Relaxed structures: Cd2SnGeP4

Biaxial strain was applied to Cd2SnGeP4 in the (100) plane. Positive strain is tensile. The atoms and the rest of the lattice relaxed, so that the only stress is the imposed one.

Cd2SnGeP4 (I-4), relaxed in HSE06 (our DFT code):
{"group": "I-4", "cell": {"a": 5.845, "c": 11.226}, "sites": [["Cd", "2a", 0, 0, 0], ["Cd", "2d", 0, 0.5, 0.75], ["Ge", "2c", 0, 0.5, 0.25], ["P", "8g", 0.2284, 0.2644, 0.3693], ["Sn", "2b", 0, 0, 0.5]]}

Cd2SnGeP4 (I-4), relaxed in LDA (GPAW):
{"group": "I-4", "cell": {"a": 5.733, "c": 11.142}, "sites": [["Cd", "2a", 0, 0, 0], ["Cd", "2d", 0, 0.5, 0.75], ["Ge", "2c", 0, 0.5, 0.25], ["P", "8g", 0.2352, 0.264, 0.3694], ["Sn", "2b", 0, 0, 0.5]]}

Cd2SnGeP4 (I-4), relaxed in OFR2 (VASP):
{"group": "I-4", "cell": {"a": 5.818, "c": 11.204}, "sites": [["Cd", "2a", 0, 0, 0], ["Cd", "2d", 0, 0.5, 0.75], ["Ge", "2c", 0, 0.5, 0.25], ["P", "8g", 0.2307, 0.2646, 0.3692], ["Sn", "2b", 0, 0, 0.5]]}

Cd2SnGeP4 (I-4), +1.2% biaxial strain in the (100) plane, relaxed in HSE06 (our DFT code):
{"group": "C2", "cell": {"a": 8.264, "b": 11.361, "c": 5.772, "beta": 134.3}, "sites": [["Cd", "2a", 0, 0.0009, 0], ["Cd", "2b", 0, 0.2493, 0.5], ["Ge", "2b", 0, 0.7504, 0.5], ["P", "4c", 0.2272, 0.6307, 0.9628], ["P", "4c", 0.2357, 0.8693, 0.5061], ["Sn", "2a", 0, 0.4994, 0]]}

Cd2SnGeP4 (I-4), +1.2% biaxial strain in the (100) plane, relaxed in PBEsol (our DFT code):
{"group": "C2", "cell": {"a": 8.193, "b": 11.352, "c": 5.72, "beta": 134.27}, "sites": [["Cd", "2a", 0, 0.001, 0], ["Cd", "2b", 0, 0.2493, 0.5], ["Ge", "2b", 0, 0.7504, 0.5], ["P", "4c", 0.2319, 0.6309, 0.9673], ["P", "4c", 0.2354, 0.8692, 0.5009], ["Sn", "2a", 0, 0.4993, 0]]}

Cd2SnGeP4 (I-4), +1.2% biaxial strain in the (100) plane, relaxed in r2SCAN (our DFT code):
{"group": "C2", "cell": {"a": 8.261, "b": 11.365, "c": 5.769, "beta": 134.28}, "sites": [["Cd", "2a", 0, 0.001, 0], ["Cd", "2b", 0, 0.2493, 0.5], ["Ge", "2b", 0, 0.7504, 0.5], ["P", "4c", 0.2281, 0.6309, 0.9633], ["P", "4c", 0.2351, 0.8692, 0.5046], ["Sn", "2a", 0, 0.4993, 0]]}

Cd2SnGeP4 (I-4), +1.2% biaxial strain in the (100) plane, relaxed in LDA (GPAW):
{"group": "C2", "cell": {"a": 8.103, "b": 11.276, "c": 5.657, "beta": 134.27}, "sites": [["Cd", "2a", 0, 0.001, 0], ["Cd", "2b", 0, 0.2493, 0.5], ["Ge", "2b", 0, 0.7504, 0.5], ["P", "4c", 0.234, 0.6306, 0.97], ["P", "4c", 0.236, 0.8694, 0.4994], ["Sn", "2a", 0, 0.4993, 0]]}

Cd2SnGeP4 (I-4), +1.2% biaxial strain in the (100) plane, relaxed in OFR2 (VASP):
{"group": "C2", "cell": {"a": 8.221, "b": 11.338, "c": 5.739, "beta": 134.26}, "sites": [["Cd", "2a", 0, 0.0011, 0], ["Cd", "2b", 0, 0.2493, 0.5], ["Ge", "2b", 0, 0.7503, 0.5], ["P", "4c", 0.2294, 0.6308, 0.9649], ["P", "4c", 0.2354, 0.8692, 0.5033], ["Sn", "2a", 0, 0.4992, 0]]}

Cd2SnGeP4 (I-4), +2.4% biaxial strain in the (100) plane, relaxed in HSE06 (our DFT code):
{"group": "C2", "cell": {"a": 8.263, "b": 11.496, "c": 5.699, "beta": 133.59}, "sites": [["Cd", "2a", 0, 0.0017, 0], ["Cd", "2b", 0, 0.2486, 0.5], ["Ge", "2b", 0, 0.7507, 0.5], ["P", "4c", 0.226, 0.6307, 0.9617], ["P", "4c", 0.2357, 0.8694, 0.5051], ["Sn", "2a", 0, 0.4988, 0]]}

Cd2SnGeP4 (I-4), +2.4% biaxial strain in the (100) plane, relaxed in PBEsol (our DFT code):
{"group": "C2", "cell": {"a": 8.189, "b": 11.487, "c": 5.643, "beta": 133.54}, "sites": [["Cd", "2a", 0, 0.0019, 0], ["Cd", "2b", 0, 0.2486, 0.5], ["Ge", "2b", 0, 0.7507, 0.5], ["P", "4c", 0.2307, 0.6309, 0.9661], ["P", "4c", 0.2354, 0.8692, 0.4996], ["Sn", "2a", 0, 0.4987, 0]]}

Cd2SnGeP4 (I-4), +2.4% biaxial strain in the (100) plane, relaxed in r2SCAN (our DFT code):
{"group": "C2", "cell": {"a": 8.258, "b": 11.5, "c": 5.694, "beta": 133.56}, "sites": [["Cd", "2a", 0, 0.0018, 0], ["Cd", "2b", 0, 0.2486, 0.5], ["Ge", "2b", 0, 0.7507, 0.5], ["P", "4c", 0.227, 0.6309, 0.9622], ["P", "4c", 0.2352, 0.8692, 0.5034], ["Sn", "2a", 0, 0.4987, 0]]}

Cd2SnGeP4 (I-4), +2.4% biaxial strain in the (100) plane, relaxed in LDA (GPAW):
{"group": "C2", "cell": {"a": 8.098, "b": 11.409, "c": 5.579, "beta": 133.53}, "sites": [["Cd", "2a", 0, 0.0018, 0], ["Cd", "2b", 0, 0.2487, 0.5], ["Ge", "2b", 0, 0.7507, 0.5], ["P", "4c", 0.2329, 0.6306, 0.9689], ["P", "4c", 0.236, 0.8695, 0.4981], ["Sn", "2a", 0, 0.4987, 0]]}

Cd2SnGeP4 (I-4), +2.4% biaxial strain in the (100) plane, relaxed in OFR2 (VASP):
{"group": "C2", "cell": {"a": 8.216, "b": 11.472, "c": 5.659, "beta": 133.52}, "sites": [["Cd", "2a", 0, 0.002, 0], ["Cd", "2b", 0, 0.2486, 0.5], ["Ge", "2b", 0, 0.7507, 0.5], ["P", "4c", 0.2283, 0.6308, 0.9638], ["P", "4c", 0.2354, 0.8693, 0.502], ["Sn", "2a", 0, 0.4986, 0]]}

Cd2SnGeP4 (I-4), +3.6% biaxial strain in the (100) plane, relaxed in HSE06 (our DFT code):
{"group": "C2", "cell": {"a": 8.263, "b": 11.631, "c": 5.624, "beta": 132.87}, "sites": [["Cd", "2a", 0, 0.0024, 0], ["Cd", "2b", 0, 0.2481, 0.5], ["Ge", "2b", 0, 0.751, 0.5], ["P", "4c", 0.225, 0.6307, 0.9606], ["P", "4c", 0.2358, 0.8694, 0.504], ["Sn", "2a", 0, 0.4983, 0]]}

Cd2SnGeP4 (I-4), +3.6% biaxial strain in the (100) plane, relaxed in PBEsol (our DFT code):
{"group": "C2", "cell": {"a": 8.185, "b": 11.621, "c": 5.564, "beta": 132.8}, "sites": [["Cd", "2a", 0, 0.0026, 0], ["Cd", "2b", 0, 0.248, 0.5], ["Ge", "2b", 0, 0.751, 0.5], ["P", "4c", 0.2297, 0.6309, 0.965], ["P", "4c", 0.2354, 0.8692, 0.4983], ["Sn", "2a", 0, 0.4982, 0]]}

Cd2SnGeP4 (I-4), +3.6% biaxial strain in the (100) plane, relaxed in r2SCAN (our DFT code):
{"group": "C2", "cell": {"a": 8.256, "b": 11.634, "c": 5.617, "beta": 132.84}, "sites": [["Cd", "2a", 0, 0.0025, 0], ["Cd", "2b", 0, 0.248, 0.5], ["Ge", "2b", 0, 0.751, 0.5], ["P", "4c", 0.226, 0.6309, 0.9611], ["P", "4c", 0.2353, 0.8692, 0.5023], ["Sn", "2a", 0, 0.4982, 0]]}

Cd2SnGeP4 (I-4), +3.6% biaxial strain in the (100) plane, relaxed in LDA (GPAW):
{"group": "C2", "cell": {"a": 8.093, "b": 11.543, "c": 5.5, "beta": 132.78}, "sites": [["Cd", "2a", 0, 0.0026, 0], ["Cd", "2b", 0, 0.2481, 0.5], ["Ge", "2b", 0, 0.7509, 0.5], ["P", "4c", 0.2318, 0.6306, 0.9679], ["P", "4c", 0.236, 0.8695, 0.4968], ["Sn", "2a", 0, 0.4982, 0]]}

Cd2SnGeP4 (I-4), +3.6% biaxial strain in the (100) plane, relaxed in OFR2 (VASP):
{"group": "C2", "cell": {"a": 8.212, "b": 11.607, "c": 5.58, "beta": 132.77}, "sites": [["Cd", "2a", 0, 0.0028, 0], ["Cd", "2b", 0, 0.2478, 0.5], ["Ge", "2b", 0, 0.751, 0.5], ["P", "4c", 0.2272, 0.6308, 0.9627], ["P", "4c", 0.2355, 0.8693, 0.5007], ["Sn", "2a", 0, 0.4981, 0]]}

Cd2SnGeP4 (I-4), +3.6% biaxial strain in the (100) plane, other dimensions held, relaxed in HSE06 (our DFT code):
{"group": "C2", "cell": {"a": 8.416, "b": 11.631, "c": 5.845, "beta": 133.99}, "sites": [["Cd", "2a", 0, 0.001, 0], ["Cd", "2b", 0, 0.2492, 0.5], ["Ge", "2b", 0, 0.7504, 0.5], ["P", "4c", 0.2252, 0.6306, 0.9609], ["P", "4c", 0.2358, 0.8694, 0.5075], ["Sn", "2a", 0, 0.4993, 0]]}

Cd2SnGeP4 (I-4), +3.6% biaxial strain in the (100) plane, other dimensions held, relaxed in PBEsol (our DFT code):
{"group": "C2", "cell": {"a": 8.347, "b": 11.621, "c": 5.797, "beta": 133.99}, "sites": [["Cd", "2a", 0, 0.0011, 0], ["Cd", "2b", 0, 0.2492, 0.5], ["Ge", "2b", 0, 0.7504, 0.5], ["P", "4c", 0.2303, 0.6308, 0.9657], ["P", "4c", 0.2355, 0.8693, 0.5019], ["Sn", "2a", 0, 0.4993, 0]]}

Cd2SnGeP4 (I-4), +3.6% biaxial strain in the (100) plane, other dimensions held, relaxed in r2SCAN (our DFT code):
{"group": "C2", "cell": {"a": 8.414, "b": 11.634, "c": 5.844, "beta": 133.99}, "sites": [["Cd", "2a", 0, 0.0011, 0], ["Cd", "2b", 0, 0.2492, 0.5], ["Ge", "2b", 0, 0.7504, 0.5], ["P", "4c", 0.2264, 0.6308, 0.9615], ["P", "4c", 0.2353, 0.8693, 0.5058], ["Sn", "2a", 0, 0.4993, 0]]}

Cd2SnGeP4 (I-4), +3.6% biaxial strain in the (100) plane, other dimensions held, relaxed in LDA (GPAW):
{"group": "C2", "cell": {"a": 8.255, "b": 11.543, "c": 5.733, "beta": 133.99}, "sites": [["Cd", "2a", 0, 0.0011, 0], ["Cd", "2b", 0, 0.2492, 0.5], ["Ge", "2b", 0, 0.7504, 0.5], ["P", "4c", 0.2326, 0.6305, 0.9686], ["P", "4c", 0.2361, 0.8695, 0.5002], ["Sn", "2a", 0, 0.4993, 0]]}

Cd2SnGeP4 (I-4), +3.6% biaxial strain in the (100) plane, other dimensions held, relaxed in OFR2 (VASP):
{"group": "C2", "cell": {"a": 8.378, "b": 11.607, "c": 5.818, "beta": 133.99}, "sites": [["Cd", "2a", 0, 0.0011, 0], ["Cd", "2b", 0, 0.2491, 0.5], ["Ge", "2b", 0, 0.7504, 0.5], ["P", "4c", 0.2278, 0.6307, 0.9633], ["P", "4c", 0.2355, 0.8693, 0.5044], ["Sn", "2a", 0, 0.4992, 0]]}
